Relaxed structures: MnFeCo3Ni3

Biaxial strain was applied to MnFeCo3Ni3 in the (0001) plane. Positive strain is tensile. Indices refer to the conventional cell of the ordered crystal (R-3m). On the cubic axes of the simpler crystal in which Co and Ni aren't told apart, (0001) is of the type {111}. The atoms and the rest of the lattice relaxed, so that the only stress is the imposed one.

MnFeCo3Ni3 (R-3m), -1.5% biaxial strain in the (0001) plane, spin-polarized, relaxed in PBEsol (GPAW):
{"group": "R-3m", "cell": {"a": 4.853, "c": 12.265}, "sites": [["Co", "9d", 0, 0.5, 0.5], ["Fe", "3a", 0, 0, 0], ["Mn", "3b", 0, 0, 0.5], ["Ni", "9e", 0, 0.5, 0]]}

MnFeCo3Ni3 (R-3m), -0.75% biaxial strain in the (0001) plane, spin-polarized, relaxed in PBEsol (GPAW):
{"group": "R-3m", "cell": {"a": 4.89, "c": 12.224}, "sites": [["Co", "9d", 0, 0.5, 0.5], ["Fe", "3a", 0, 0, 0], ["Mn", "3b", 0, 0, 0.5], ["Ni", "9e", 0, 0.5, 0]]}

MnFeCo3Ni3 (R-3m), +0.75% biaxial strain in the (0001) plane, spin-polarized, relaxed in PBEsol (GPAW):
{"group": "R-3m", "cell": {"a": 4.963, "c": 12.141}, "sites": [["Co", "9d", 0, 0.5, 0.5], ["Fe", "3a", 0, 0, 0], ["Mn", "3b", 0, 0, 0.5], ["Ni", "9e", 0, 0.5, 0]]}

MnFeCo3Ni3 (R-3m), +1.5% biaxial strain in the (0001) plane, spin-polarized, relaxed in PBEsol (GPAW):
{"group": "R-3m", "cell": {"a": 5.0, "c": 12.099}, "sites": [["Co", "9d", 0, 0.5, 0.5], ["Fe", "3a", 0, 0, 0], ["Mn", "3b", 0, 0, 0.5], ["Ni", "9e", 0, 0.5, 0]]}

MnFeCo3Ni3 (R-3m), +1.5% biaxial strain in the (0001) plane, other dimensions held, spin-polarized, relaxed in PBEsol (GPAW):
{"group": "R-3m", "cell": {"a": 5.0, "c": 12.183}, "sites": [["Co", "9d", 0, 0.5, 0.5], ["Fe", "3a", 0, 0, 0], ["Mn", "3b", 0, 0, 0.5], ["Ni", "9e", 0, 0.5, 0]]}
